Relaxed structures: VCuO2

In VCuO2 at 3 GPa, every V atom was replaced by Al, Sc or In. Each began in the structure of VCuO2, and the atoms and the lattice relaxed at 3 GPa within its symmetry.

AlCuO2 (P63/mmc), at 3 GPa, relaxed in PBE (VASP):
{"group": "P6_3/mmc", "cell": {"a": 2.861, "c": 11.377}, "sites": [["Al", "2a", 0, 0, 0], ["Cu", "2c", "1/3", "2/3", 0.25], ["O", "4f", "1/3", "2/3", 0.0851]]}

InCuO2 (P63/mmc), at 3 GPa, relaxed in PBE (VASP) (doubtful):
{"group": "P6_3/mmc", "cell": {"a": 3.322, "c": 11.652}, "sites": [["Cu", "2c", "1/3", "2/3", 0.25], ["In", "2a", 0, 0, 0], ["O", "4f", "1/3", "2/3", 0.0919]]}
